Relaxed structures: Co2Ga2Ge

In Co2Ga2Ge, every Ga atom was replaced by Al, Si or Zn. Each began in the structure of Co2Ga2Ge, and the atoms and the lattice relaxed within its symmetry.

Co2Ga2Ge (P-3m1), relaxed in LDA (VASP):
{"group": "P-3m1", "cell": {"a": 3.913, "c": 4.852}, "sites": [["Co", "2d", "1/3", "2/3", 0.1376], ["Ga", "2d", "1/3", "2/3", 0.6334], ["Ge", "1a", 0, 0, 0]]}

Co2Ga2Ge (P-3m1), relaxed in SCAN (VASP):
{"group": "P-3m1", "cell": {"a": 3.934, "c": 4.877}, "sites": [["Co", "2d", "1/3", "2/3", 0.1375], ["Ga", "2d", "1/3", "2/3", 0.6339], ["Ge", "1a", 0, 0, 0]]}

Co2Ga2Ge (P-3m1), relaxed in HSE06 (our DFT code):
{"group": "P-3m1", "cell": {"a": 3.938, "c": 4.9}, "sites": [["Co", "2d", "1/3", "2/3", 0.1368], ["Ga", "2d", "1/3", "2/3", 0.6363], ["Ge", "1a", 0, 0, 0]]}

Co2Ga2Ge (P-3m1), relaxed in HSE12 (our DFT code):
{"group": "P-3m1", "cell": {"a": 3.924, "c": 4.885}, "sites": [["Co", "2d", "1/3", "2/3", 0.1368], ["Ga", "2d", "1/3", "2/3", 0.6371], ["Ge", "1a", 0, 0, 0]]}

Co2Al2Ge (P-3m1), relaxed in LDA (VASP):
{"group": "P-3m1", "cell": {"a": 3.912, "c": 4.868}, "sites": [["Al", "2d", "1/3", "2/3", 0.6407], ["Co", "2d", "1/3", "2/3", 0.1413], ["Ge", "1a", 0, 0, 0]]}

Co2Al2Ge (P-3m1), relaxed in SCAN (VASP):
{"group": "P-3m1", "cell": {"a": 3.926, "c": 4.88}, "sites": [["Al", "2d", "1/3", "2/3", 0.6419], ["Co", "2d", "1/3", "2/3", 0.1412], ["Ge", "1a", 0, 0, 0]]}

Co2Al2Ge (P-3m1), relaxed in TM (VASP):
{"group": "P-3m1", "cell": {"a": 3.935, "c": 4.896}, "sites": [["Al", "2d", "1/3", "2/3", 0.6402], ["Co", "2d", "1/3", "2/3", 0.1401], ["Ge", "1a", 0, 0, 0]]}

Co2Al2Ge (P-3m1), relaxed in HSE06 (our DFT code):
{"group": "P-3m1", "cell": {"a": 3.923, "c": 4.89}, "sites": [["Al", "2d", "1/3", "2/3", 0.643], ["Co", "2d", "1/3", "2/3", 0.1411], ["Ge", "1a", 0, 0, 0]]}

Co2Al2Ge (P-3m1), relaxed in HSE12 (our DFT code):
{"group": "P-3m1", "cell": {"a": 3.908, "c": 4.881}, "sites": [["Al", "2d", "1/3", "2/3", 0.644], ["Co", "2d", "1/3", "2/3", 0.1408], ["Ge", "1a", 0, 0, 0]]}

Co2Si2Ge (P-3m1), relaxed in PBEsol (our DFT code):
{"group": "P-3m1", "cell": {"a": 3.902, "c": 4.649}, "sites": [["Co", "2d", "1/3", "2/3", 0.1609], ["Ge", "1a", 0, 0, 0], ["Si", "2d", "1/3", "2/3", 0.6433]]}

Co2Si2Ge (P-3m1), relaxed in LDA (VASP):
{"group": "P-3m1", "cell": {"a": 3.882, "c": 4.627}, "sites": [["Co", "2d", "1/3", "2/3", 0.1611], ["Ge", "1a", 0, 0, 0], ["Si", "2d", "1/3", "2/3", 0.6436]]}

Co2Si2Ge (P-3m1), relaxed in SCAN (VASP):
{"group": "P-3m1", "cell": {"a": 3.877, "c": 4.653}, "sites": [["Co", "2d", "1/3", "2/3", 0.163], ["Ge", "1a", 0, 0, 0], ["Si", "2d", "1/3", "2/3", 0.6434]]}

Co2Si2Ge (P-3m1), relaxed in TM (VASP):
{"group": "P-3m1", "cell": {"a": 3.895, "c": 4.645}, "sites": [["Co", "2d", "1/3", "2/3", 0.1596], ["Ge", "1a", 0, 0, 0], ["Si", "2d", "1/3", "2/3", 0.6429]]}

Co2Si2Ge (P-3m1), relaxed in HSE06 (our DFT code):
{"group": "P-3m1", "cell": {"a": 3.881, "c": 4.623}, "sites": [["Co", "2d", "1/3", "2/3", 0.1617], ["Ge", "1a", 0, 0, 0], ["Si", "2d", "1/3", "2/3", 0.6438]]}

Co2Si2Ge (P-3m1), relaxed in HSE12 (our DFT code):
{"group": "P-3m1", "cell": {"a": 3.867, "c": 4.605}, "sites": [["Co", "2d", "1/3", "2/3", 0.1614], ["Ge", "1a", 0, 0, 0], ["Si", "2d", "1/3", "2/3", 0.644]]}

Co2Zn2Ge (P-3m1), relaxed in PBEsol (our DFT code):
{"group": "P-3m1", "cell": {"a": 3.924, "c": 4.927}, "sites": [["Co", "2d", "1/3", "2/3", 0.1207], ["Ge", "1a", 0, 0, 0], ["Zn", "2d", "1/3", "2/3", 0.6207]]}

Co2Zn2Ge (P-3m1), relaxed in LDA (VASP):
{"group": "P-3m1", "cell": {"a": 3.894, "c": 4.873}, "sites": [["Co", "2d", "1/3", "2/3", 0.1219], ["Ge", "1a", 0, 0, 0], ["Zn", "2d", "1/3", "2/3", 0.6207]]}

Co2Zn2Ge (P-3m1), relaxed in SCAN (VASP):
{"group": "P-3m1", "cell": {"a": 3.911, "c": 4.925}, "sites": [["Co", "2d", "1/3", "2/3", 0.1205], ["Ge", "1a", 0, 0, 0], ["Zn", "2d", "1/3", "2/3", 0.6201]]}

Co2Zn2Ge (P-3m1), relaxed in TM (VASP):
{"group": "P-3m1", "cell": {"a": 3.926, "c": 4.921}, "sites": [["Co", "2d", "1/3", "2/3", 0.1207], ["Ge", "1a", 0, 0, 0], ["Zn", "2d", "1/3", "2/3", 0.6193]]}

Co2Zn2Ge (P-3m1), relaxed in HSE06 (our DFT code):
{"group": "P-3m1", "cell": {"a": 3.934, "c": 4.965}, "sites": [["Co", "2d", "1/3", "2/3", 0.1165], ["Ge", "1a", 0, 0, 0], ["Zn", "2d", "1/3", "2/3", 0.6217]]}

Co2Zn2Ge (P-3m1), relaxed in HSE12 (our DFT code):
{"group": "P-3m1", "cell": {"a": 3.925, "c": 4.951}, "sites": [["Co", "2d", "1/3", "2/3", 0.1155], ["Ge", "1a", 0, 0, 0], ["Zn", "2d", "1/3", "2/3", 0.622]]}

Co2Si2Ge (P-3m1), held on the lattice of Co2Ga2Ge, relaxed in r2SCAN (our DFT code):
{"group": "P-3m1", "cell": {"a": 3.953, "c": 4.908}, "sites": [["Co", "2d", "1/3", "2/3", 0.1699], ["Ge", "1a", 0, 0, 0], ["Si", "2d", "1/3", "2/3", 0.6404]]}

Co2Si2Ge (P-3m1), held on the lattice of Co2Ga2Ge, relaxed in PBEsol (our DFT code):
{"group": "P-3m1", "cell": {"a": 3.944, "c": 4.899}, "sites": [["Co", "2d", "1/3", "2/3", 0.1684], ["Ge", "1a", 0, 0, 0], ["Si", "2d", "1/3", "2/3", 0.6412]]}

Co2Si2Ge (P-3m1), held on the lattice of Co2Ga2Ge, relaxed in LDA (VASP):
{"group": "P-3m1", "cell": {"a": 3.913, "c": 4.852}, "sites": [["Co", "2d", "1/3", "2/3", 0.1681], ["Ge", "1a", 0, 0, 0], ["Si", "2d", "1/3", "2/3", 0.6419]]}

Co2Si2Ge (P-3m1), held on the lattice of Co2Ga2Ge, relaxed in SCAN (VASP):
{"group": "P-3m1", "cell": {"a": 3.934, "c": 4.877}, "sites": [["Co", "2d", "1/3", "2/3", 0.1702], ["Ge", "1a", 0, 0, 0], ["Si", "2d", "1/3", "2/3", 0.6421]]}

Co2Si2Ge (P-3m1), held on the lattice of Co2Ga2Ge, relaxed in TM (VASP):
{"group": "P-3m1", "cell": {"a": 3.941, "c": 4.896}, "sites": [["Co", "2d", "1/3", "2/3", 0.1663], ["Ge", "1a", 0, 0, 0], ["Si", "2d", "1/3", "2/3", 0.6411]]}

Co2Si2Ge (P-3m1), held on the lattice of Co2Ga2Ge, relaxed in HSE06 (our DFT code):
{"group": "P-3m1", "cell": {"a": 3.938, "c": 4.9}, "sites": [["Co", "2d", "1/3", "2/3", 0.1724], ["Ge", "1a", 0, 0, 0], ["Si", "2d", "1/3", "2/3", 0.6404]]}

Co2Si2Ge (P-3m1), held on the lattice of Co2Ga2Ge, relaxed in HSE12 (our DFT code):
{"group": "P-3m1", "cell": {"a": 3.924, "c": 4.885}, "sites": [["Co", "2d", "1/3", "2/3", 0.173], ["Ge", "1a", 0, 0, 0], ["Si", "2d", "1/3", "2/3", 0.6406]]}
